Relaxed structures: Ba3SrO4

Shear strain was applied to Ba3SrO4 between [110] and [001]. The strain is the decrease of the right angle between them, in hundredths of a radian. Only the atoms relaxed in the strained cells.

Ba3SrO4 (Pm-3m), relaxed in PBE (Quantum ESPRESSO):
{"group": "Pm-3m", "cell": {"a": 5.505}, "sites": [["Ba", "3c", 0, 0.5, 0.5], ["O", "1b", 0.5, 0.5, 0.5], ["O", "3d", 0, 0, 0.5], ["Sr", "1a", 0, 0, 0]]}

Ba3SrO4 (Pm-3m), +0.75% shear strain between [110] and [001], relaxed in PBE (Quantum ESPRESSO):
{"group": "C2/m", "cell": {"a": 7.785, "b": 7.785, "c": 5.505, "beta": 90.43}, "sites": [["Ba", "2b", 0, 0.5, 0], ["Ba", "4f", 0.25, 0.25, 0.5], ["O", "2c", 0, 0, 0.5], ["O", "2d", 0, 0.5, 0.5], ["O", "4e", 0.25, 0.25, 0], ["Sr", "2a", 0, 0, 0]]}

Ba3SrO4 (Pm-3m), +1.5% shear strain between [110] and [001], relaxed in PBE (Quantum ESPRESSO):
{"group": "C2/m", "cell": {"a": 7.785, "b": 7.785, "c": 5.505, "beta": 90.86}, "sites": [["Ba", "2b", 0, 0.5, 0], ["Ba", "4f", 0.25, 0.25, 0.5], ["O", "2c", 0, 0, 0.5], ["O", "2d", 0, 0.5, 0.5], ["O", "4e", 0.25, 0.25, 0], ["Sr", "2a", 0, 0, 0]]}

Ba3SrO4 (Pm-3m), +2.25% shear strain between [110] and [001], relaxed in PBE (Quantum ESPRESSO):
{"group": "C2/m", "cell": {"a": 7.786, "b": 7.785, "c": 5.505, "beta": 91.29}, "sites": [["Ba", "2b", 0, 0.5, 0], ["Ba", "4f", 0.25, 0.25, 0.5], ["O", "2c", 0, 0, 0.5], ["O", "2d", 0, 0.5, 0.5], ["O", "4e", 0.25, 0.25, 0], ["Sr", "2a", 0, 0, 0]]}
